Computed properties of Na3SbS3 (R3c)

Na3SbS3 was built from Ag3SbS3 (R3c) by replacing Ag by Na.

How was it computed?
VASP relaxed the cell in PBEsol, with PBE PAW potentials (Na_pv, S, Sb), a 500 eV cutoff, Gaussian smearing of 0.02 eV. A copy was also relaxed with the machine-learned potential PET-OMat-S+D3(BJ).

Computing times, on virtual CPUs of a shared server
Method | k-points | One run
PBEsol (VASP) | 4×4×4 | 2.7 min on 2 CPUs
PET-OMat-S+D3(BJ) | n/a | under 1 s on 1 CPU
One run is the wall time to compute the 14-atom cell from scratch, at fixed geometry with those k-points, plus any analysis of its bands, orbitals and charges, which differs between methods.

The formation energy's elemental references include the S8 molecule. In PBEsol, the valence edge lies off the points of symmetry and was only roughly located, which at times puts the hole mass 10% or more off.

Where are the atoms?
{"space_group": "R3c (No. 161, hexagonal axes)", "abc_angstrom": [11.551, 11.551, 8.153], "angles": [90, 90, 120], "sites": [["S", "18b", 0.1596, 0.2093, 0.1441], ["Na", "18b", 0.281, 0.0656, 0.2788], ["Sb", "6a", 0, 0, 0.0056]]}

Na has 5 S at 2.83 to 3.03 Å; Sb has 3 S at 2.46 Å.

What is known of its stability?
At 0 K, PET-OMat-S+D3(BJ) finds no imaginary vibration at the zone centre.

What does the calculation predict?
Property | PBEsol | PET-OMat-S+D3(BJ)
Band gap (eV) | 2.39 | n/a
Formation energy (eV/atom) | −0.875 | −0.997
Volume per atom (Å³) | 22.43 | 21.71
Bulk modulus (GPa) | n/a | 29
Harmonic-mean hole mass (m_e) | 1.60 | n/a

In PBEsol the gap is indirect; the valence edge is mainly S p; the conduction edge is mainly Sb p and S p.